Magnetic moments of AgCuCoO2 (Pnma)

The starting structure is that of NaCu2O2 (Pnma), with the Cu on one of its sites replaced by Co, and Na replaced by Ag.

Method
VASP relaxed the atoms and the lattice in PBE+U, with PBE PAW potentials (O, Co, Cu, Ag), a 520 eV cutoff, Gaussian smearing of 0.05 eV, U = 3.32 eV on Co d and 3×8×2 k-points along the computed cell's own vectors. r2SCAN was run once at that geometry, with no U, from the same starting spins. The spins are collinear and spin–orbit coupling is left out, so no moment has an orbital part. An atom's moment is the part within a sphere round it, so the atoms' moments needn't add up to the cell's. In a test, such moments on V to Ni lay typically 0.2 to 0.4 μB from measured ordered moments. In a test, a search of spin orders like the one below ended with antiparallel spins for three in four known antiferromagnets, and with parallel ones for seven in eight ferromagnets.

Computing times, on virtual CPUs of a shared Intel Xeon server
Method | k-points | Work | Runs | Total CPU time
PBE+U (VASP) | 3×8×2 | 1 cell of 20 atoms, relaxed | 12 | 11 h
r2SCAN (VASP) | 3×8×2 | 1 cell of 20 atoms, fixed geometry | 1 | 81 min
A total includes any relaxation, mostly from another method's geometry, and further runs for band edges, spin states, other properties or references, whose cells and meshes can differ.

The atoms moved far, or the cell changed much in shape, as it relaxed. So its bonds may not be those of the starting structure. In a metal, r2SCAN tends to overstate moments. The PBE+U formation energy is against the pure elements, each relaxed by the same method but with no U on Co. It includes the fitted corrections of Wang et al. (2021) that the Materials Project uses: −0.687 eV for each O and −1.638 eV for each Co. In a test on known compounds, such values lay typically 0.05 eV per atom from measured enthalpies, and over 0.18 in one case of ten. It doesn't show whether the crystal is stable against other compounds.

Results
Net spin moment of the 20-atom cell: PBE+U gives 10.99 μB, r2SCAN gives 10.67 μB
Formation energy: PBE+U gives −0.765 eV/atom
Volume: PBE+U gives 12.87 Å³ per atom

In PBE+U the state given has parallel spins, and no gap or one of under 0.1 eV. Its spins started with sizes of 4 μB on Co and 1 μB on Cu. The crystal was first relaxed from a start with parallel spins, and two other patterns of signs were then tried at that geometry. The first state is the one given. The nearest other had antiparallel spins that cancel, and lay within 1 meV per atom of Co of it, above or below. So small a difference leaves the true order open. The relaxation kept the symmetry of the atoms and their starting spins. Any distortions of under 0.02 Å were then averaged out.

Structure
The crystal is orthorhombic, Pnma (No. 62), with a = 8.155 Å, b = 3.018 Å, c = 10.458 Å. These and the sites are of the conventional cell, and the computed one has 20 atoms.

Element | Site | Position | Spin moment in PBE+U (μB) | Spin moment in r2SCAN (μB)
O | 4c | 0.2089, 1/4, 0.0720 | 0.05 | 0.08
O | 4c | 0.0361, 1/4, 0.3940 | 0.04 | 0.08
Co | 4c | 0.1299, 1/4, 0.5807 | 2.56 | 2.46
Cu | 4c | 0.1182, 1/4, 0.2322 | 0.04 | 0.04
Ag | 4c | 0.1359, 1/4, 0.8616 | 0.00 | −0.01